Relaxed structures: GaAlP2

One point defect at a time was put into GaAlP2: Al-on-P antisite (next to 1 Al and 3 Ga); P vacancy (next to 3 Al and 1 Ga); O interstitial. The perfect cell has 28 atoms. Its lattice was held, and the atoms relaxed.

A neutral Al-on-P antisite (next to 1 Al and 3 Ga) in GaAlP2 (R3m), 28-atom cell, spin-polarized, relaxed in PBE (VASP):
{"group": "R3", "cell": {"a": 10.303, "c": 19.071}, "sites": [["Al", "3a", 0, 0, 0.8471], ["Al", "3a", 0, 0, 0.9842], ["Al", "9b", 0.0469, 0.2369, 0.525], ["Al", "9b", 0.1446, 0.7149, 0.8567], ["Ga", "3a", 0, 0, 0.3578], ["Ga", "9b", 0.0504, 0.2489, 0.0245], ["Ga", "9b", 0.1392, 0.7107, 0.3568], ["P", "3a", 0, 0, 0.4828], ["P", "9b", 0.0432, 0.234, 0.6495], ["P", "9b", 0.0487, 0.2403, 0.15], ["P", "9b", 0.1402, 0.715, 0.482], ["P", "9b", 0.144, 0.712, 0.9815]]}

A neutral P vacancy (next to 3 Al and 1 Ga) in GaAlP2 (R3m), 28-atom cell, spin-polarized, relaxed in PBE (VASP):
{"group": "R3", "cell": {"a": 10.303, "c": 19.071}, "sites": [["Al", "3a", 0, 0, 0.571], ["Al", "9b", 0.0427, 0.218, 0.238], ["Al", "9b", 0.1462, 0.7196, 0.5711], ["Ga", "3a", 0, 0, 0.0823], ["Ga", "9b", 0.05, 0.24, 0.7367], ["Ga", "9b", 0.1411, 0.7143, 0.0712], ["P", "3a", 0, 0, 0.696], ["P", "9b", 0.047, 0.2362, 0.3626], ["P", "9b", 0.0554, 0.2458, 0.8627], ["P", "9b", 0.142, 0.7203, 0.1967], ["P", "9b", 0.1451, 0.7137, 0.6958]]}

A neutral O interstitial in GaAlP2 (R3m), 28-atom cell, relaxed in PBE (VASP):
29
Lattice="-1.9471 5.6208 -6.357 -5.8413 1.1241 6.357 3.8942 4.4966 6.357" pbc="T T T"
P -3.873 6.719 -2.423
P 0.014 6.69 -2.392
O -1.888 3.535 -1.298
Al -3.849 6.745 -0.054
Al -0.01 6.693 -0.021
Al -1.945 3.38 0.396
P -5.815 5.654 0.633
P -0.042 8.982 0.644
P 0.042 2.211 0.867
P -1.952 5.679 0.897
Ga -5.777 5.641 2.973
Ga 1.935 5.559 3.032
Ga -0.058 9.016 2.993
Ga -3.918 2.212 3.213
Ga 0.039 2.226 3.217
Ga -1.965 5.659 3.238
Ga -3.902 8.983 3.161
P 1.952 7.88 3.493
P -3.923 4.479 3.943
P -0.007 4.507 3.944
P -1.928 7.902 3.971
Al -3.917 4.464 6.314
Al -0.027 4.513 6.31
Al 3.864 4.509 6.328
Al -1.917 7.879 6.336
P -3.877 6.712 7.031
P -1.955 3.367 7.108
P -0.042 6.711 7.212
P -1.987 5.616 10.318
